Relaxed structures: Zr2S

One point defect at a time was put into Zr2S: S vacancy; Zr vacancy; Kr interstitial. The perfect cell has 24 atoms. Its lattice was held, and the atoms relaxed.

A neutral S vacancy in Zr2S (P63/mmc), 24-atom cell, relaxed in r2SCAN:
{"group": "P-6m2", "cell": {"a": 6.893, "c": 11.923}, "sites": [["S", "1b", 0, 0, 0.5], ["S", "3j", 0.0003, 0.5002, 0], ["S", "3k", 0.0028, 0.5014, 0.5], ["Zr", "2h", "1/3", "2/3", 0.3477], ["Zr", "2i", "2/3", "1/3", 0.1461], ["Zr", "6n", 0.1621, 0.3242, 0.1443], ["Zr", "6n", 0.3333, 0.1667, 0.3524]]}

A neutral S vacancy in Zr2S (P63/mmc), 24-atom cell, relaxed in PBEsol:
{"group": "P-6m2", "cell": {"a": 6.804, "c": 11.812}, "sites": [["S", "1f", "2/3", "1/3", 0.5], ["S", "3j", 0.1669, 0.3338, 0], ["S", "3k", 0.1646, 0.3291, 0.5], ["Zr", "2g", 0, 0, 0.3481], ["Zr", "2h", "1/3", "2/3", 0.1455], ["Zr", "6n", 0.3453, 0.1726, 0.1418], ["Zr", "6n", 0.5002, 0.0004, 0.354]]}

A neutral Zr vacancy in Zr2S (P63/mmc), 24-atom cell, relaxed in r2SCAN:
{"group": "P3m1", "cell": {"a": 6.893, "c": 11.923}, "sites": [["S", "1b", "1/3", "2/3", 0.2462], ["S", "1b", "1/3", "2/3", 0.7541], ["S", "3d", 0.3325, 0.1662, 0.2525], ["S", "3d", 0.3328, 0.1664, 0.7493], ["Zr", "1a", 0, 0, 0.3947], ["Zr", "1c", "2/3", "1/3", 0.6021], ["Zr", "1c", "2/3", "1/3", 0.8965], ["Zr", "3d", 0.1626, 0.3252, 0.8986], ["Zr", "3d", 0.1671, 0.3341, 0.602], ["Zr", "3d", 0.5013, 0.0026, 0.3962], ["Zr", "3d", 0.5052, 0.0103, 0.1023]]}

A neutral Zr vacancy in Zr2S (P63/mmc), 24-atom cell, relaxed in PBEsol:
{"group": "P3m1", "cell": {"a": 6.804, "c": 11.812}, "sites": [["S", "1b", "1/3", "2/3", 0.2449], ["S", "1b", "1/3", "2/3", 0.7537], ["S", "3d", 0.3288, 0.1644, 0.2518], ["S", "3d", 0.3321, 0.166, 0.7499], ["Zr", "1a", 0, 0, 0.3959], ["Zr", "1c", "2/3", "1/3", 0.6034], ["Zr", "1c", "2/3", "1/3", 0.8938], ["Zr", "3d", 0.1636, 0.3272, 0.8972], ["Zr", "3d", 0.1671, 0.3343, 0.6035], ["Zr", "3d", 0.5008, 0.0016, 0.3944], ["Zr", "3d", 0.5078, 0.0156, 0.1046]]}

A neutral Kr interstitial in Zr2S (P63/mmc), 24-atom cell, relaxed in r2SCAN:
{"group": "P-3m1", "cell": {"a": 6.893, "c": 11.923}, "sites": [["Kr", "1a", 0, 0, 0], ["S", "2c", 0, 0, 0.2568], ["S", "6i", 0.0042, 0.5021, 0.7411], ["Zr", "2d", "1/3", "2/3", 0.5997], ["Zr", "2d", "1/3", "2/3", 0.8917], ["Zr", "6i", 0.1662, 0.3325, 0.3997], ["Zr", "6i", 0.1801, 0.3601, 0.1197]]}

A neutral Kr interstitial in Zr2S (P63/mmc), 24-atom cell, relaxed in PBEsol:
{"group": "P-3m1", "cell": {"a": 6.804, "c": 11.812}, "sites": [["Kr", "1a", 0, 0, 0], ["S", "2c", 0, 0, 0.257], ["S", "6i", 0.0049, 0.5025, 0.7406], ["Zr", "2d", "1/3", "2/3", 0.5999], ["Zr", "2d", "1/3", "2/3", 0.8904], ["Zr", "6i", 0.1663, 0.3325, 0.3993], ["Zr", "6i", 0.1796, 0.3592, 0.1202]]}
